Orthorhombic Ni8FeCo from first principles

Ni8FeCo was derived from Rh4Co (I4/mmm) by replacing 50% of the Co by Fe in an ordered pattern, then replacing Rh by Ni.

Method
The geometry is from r2SCAN (VASP, 500 eV cutoff) under symmetry constraints. Values from PBEsol (VASP) and the machine-learned potential MACE-MPA-0 follow a separate relaxation.

Computing times, on virtual CPUs of a shared AMD EPYC server
Method | k-points | One run
r2SCAN (VASP) | 8×8×8 | not given
PBEsol (VASP) | 8×8×8 | not given
MACE-MPA-0 | n/a | under 1 s on 1 CPU
PBEsol+DMFT (w2dynamics) | 10×10×10 | 27 min on 16 CPUs
One run is the wall time to compute the 10-atom cell from scratch, at fixed geometry with those k-points, plus any analysis of its bands, orbitals and charges, which differs between methods. DMFT's k-points and times are for primitive cells, which can have fewer atoms, and one run covers its bands and all the iterations of its loop.

r2SCAN tends to overstate a metal's moments. The density of states is a broadened average over interpolated bands, and can be 20% or more from the value at the Fermi level itself. The spins were started parallel, and another order may lie lower. A review of the runs doubts the density of states from PBEsol (VASP), as the average over energy may be far from the value at the Fermi level itself, and can even change the other way.

Structure
Orthorhombic, Cmmm (No. 65), with a = 3.483 Å, b = 17.616 Å, c = 3.481 Å
Fe 2a (0, 0, 0)
Co 2c (0, 1/2, 1/2)
Ni 4i (0, 0.2013, 0), 4j (0, 0.2990, 1/2), 4i (0, 0.3985, 0), 4j (0, 0.1014, 1/2)

Properties
Property | r2SCAN | PBEsol | MACE-MPA-0
Formation energy (eV/atom) | −0.042 | −0.022 | −0.024
Spin moment per atom (μB) | 1.04 | 0.91 | n/a
Volume per atom (Å³) | 10.68 | 10.45 | 11.03
Bulk modulus (GPa) | n/a | n/a | 205
Density of states at E_F (states/eV per atom) | 0.96 | 1.27 | n/a

It has no band gap in r2SCAN, and the states at the Fermi level are mainly Ni d. Dynamical mean-field theory (PBEsol+DMFT in w2dynamics; U = 7.3 eV and J = 0.88 eV on Co d; U = 6.6 eV and J = 0.82 eV on Fe d; U = 8.5 eV and J = 0.93 eV on Ni d) describes the paramagnet at 600 K. Such results depend on U and J. The paramagnet is a metal whose carriers scatter off the localised d electrons of Fe, so no mass enhancement is given. It has unscreened d moments of up to 2.4 μB.

Stability
At 0 K, MACE-MPA-0 finds no imaginary vibration in a supercell of 40 atoms.